Orthorhombic MgCdHg3S5 from first principles

This crystal was modelled from MgCdHg3Te5 (Imm2; itself made from MgHg4Te5 by substitution) by replacing Te by S.

The geometry is from PBEsol (420 eV cutoff) under symmetry constraints. Values from the machine-learned potential PET-OMat-S and r2SCAN follow a separate relaxation.

Computing times, on virtual CPUs of a shared Intel Xeon (Granite Rapids) server
Method | k-points | One run
PBEsol | 6×6×6 | 2.7 min on 1 CPU
r2SCAN | 6×6×6 | 4.2 min on 1 CPU
PET-OMat-S | n/a | under 1 s on 1 CPU
One run is the wall time to compute the 10-atom cell from scratch, at fixed geometry with those k-points, plus any analysis of its bands, orbitals and charges, which differs between methods.

Spin-orbit coupling is left out of the properties listed below, though the crystal holds Hg. The formation energy's elemental references include the S8 molecule.

Property | PBEsol | PET-OMat-S | r2SCAN
Band gap (eV) | 0.34 | n/a | 0.74
Formation energy (eV/atom) | −0.529 | −0.483 | n/a
Volume per atom (Å³) | 24.62 | 25.97 | 25.18
Bulk modulus (GPa) | 60 | 51 | n/a
Harmonic-mean electron mass (m_e) | 0.057 | n/a | n/a
Harmonic-mean hole mass (m_e) | 0.15 | n/a | n/a
Shear modulus (GPa) | 17 | 17 | n/a
Debye temperature from elasticity (K) | 191 | 195 | n/a
Highest TO phonon at Γ (cm⁻¹) | 343 | 329 | 347

In PBEsol the gap is direct; the valence edge is mainly S p; the conduction edge is mainly Hg s and S s.

At 0 K, PBEsol finds no imaginary vibration at the zone centre.

Orthorhombic, Imm2 (No. 44), with a = 4.135 Å, b = 4.135 Å, c = 28.805 Å
Mg 2a (0, 0, 0.5002)
Cd 2a (0, 0, 0.6989)
S 2b (0, 1/2, 0.2490), 2b (1/2, 0, 0.1488), 2b (0, 1/2, 0.0460), 2b (0, 1/2, 0.4545), 2b (1/2, 0, 0.3517)
Hg 2a (0, 0, 0.9032), 2a (0, 0, 0.3004), 2a (0, 0, 0.0973)

Mg has 4 S at 2.45 Å; Cd has 4 S at 2.52 Å; Hg has 4 S at 2.54 Å.